Relaxed structures: Ge3Si3N8

One point defect at a time was put into Ge3Si3N8: N vacancy (next to 1 Ge and 3 Si); Si vacancy; Ge vacancy (4-fold site). The perfect cell has 28 atoms. Its lattice was held, and the atoms relaxed.

Ge3Si3N8 (R-3m), relaxed in PBEsol (GPAW):
{"group": "R-3m", "cell": {"a": 5.65, "c": 13.918}, "sites": [["Ge", "3b", 0, 0, 0.5], ["Ge", "6c", 0, 0, 0.1238], ["N", "6c", 0, 0, 0.2606], ["N", "18h", 0.0254, 0.5127, 0.2575], ["Si", "9e", 0, 0.5, 0]]}

A neutral N vacancy (next to 1 Ge and 3 Si) in Ge3Si3N8 (R-3m), 28-atom cell, relaxed in PBEsol (GPAW):
27
Lattice="-2.8252 4.8933 0 2.8252 4.8933 0 -2.8252 1.6311 -9.2787" pbc="T T T"
N -2.825 3.393 -8.218
N -4.124 5.643 -8.218
N -1.526 5.643 -8.218
Ge 0 6.524 -7.54
Ge -2.825 4.893 -6.904
Ge -2.825 8.156 -6.492
N -1.517 4.138 -5.661
N -2.825 6.404 -5.661
N -1.308 9.031 -5.661
N 0 6.524 -5.65
Si -2.825 3.271 -4.647
Si -4.23 5.705 -4.647
Si -1.42 5.705 -4.647
N -1.53 2.379 -3.567
N -2.825 4.893 -3.625
N 0 5.029 -3.567
N -1.295 7.272 -3.567
Ge 0 3.262 -2.986
Ge 0 6.524 -2.316
Ge -2.825 4.893 -1.73
N 0 3.262 -1.052
N -1.294 5.777 -1.001
N 1.294 5.777 -1.001
N 0 8.019 -1.001
Si -1.374 2.469 -0.047
Si 1.374 2.469 -0.047
Si 0 4.849 -0.047

A neutral Si vacancy in Ge3Si3N8 (R-3m), 28-atom cell, spin-polarized, relaxed in PBEsol (GPAW):
{"group": "C2/m", "cell": {"a": 9.787, "b": 5.65, "c": 9.836, "beta": 109.37}, "sites": [["Ge", "4i", 0.0604, 0.5, 0.6858], ["Ge", "4i", 0.0649, 0, 0.1804], ["Ge", "4i", 0.2431, 0, 0.7466], ["N", "4i", 0.1303, 0.5, 0.8905], ["N", "4i", 0.1389, 0, 0.8851], ["N", "4i", 0.142, 0.5, 0.3852], ["N", "4i", 0.1533, 0, 0.3813], ["N", "8j", 0.1282, 0.2721, 0.1116], ["N", "8j", 0.1374, 0.2433, 0.6177], ["Si", "2b", 0, 0.5, 0], ["Si", "4e", 0.25, 0.25, 0], ["Si", "4f", 0.25, 0.25, 0.5]]}

A neutral Ge vacancy (4-fold site) in Ge3Si3N8 (R-3m), 28-atom cell, spin-polarized, relaxed in PBEsol (GPAW):
27
Lattice="-2.8252 4.8933 0 2.8252 4.8933 0 -2.8252 1.6311 -9.2787" pbc="T T T"
N -2.825 8.156 -8.443
N -2.825 3.372 -8.248
N -4.142 5.654 -8.248
N -1.508 5.654 -8.248
Ge 0 6.524 -7.525
Ge -2.825 4.893 -7.049
N -1.65 4.215 -5.644
N -2.825 6.251 -5.644
N 0 6.524 -5.632
N -1.175 9.108 -5.644
Si -1.416 5.707 -4.605
Si 1.416 5.707 -4.605
Si 0 8.16 -4.605
N -1.513 2.389 -3.587
N 0 5.009 -3.587
N -1.313 7.282 -3.587
N -2.825 4.893 -3.534
Ge 0 3.262 -2.915
Ge 0 6.524 -2.31
Ge -2.825 4.893 -1.692
N -1.307 5.77 -1.078
N 1.307 5.77 -1.078
N 0 8.034 -1.078
N 0 3.262 -1.019
Si 0 4.895 -0.007
Si -1.411 7.339 -0.007
Si 1.411 7.339 -0.007
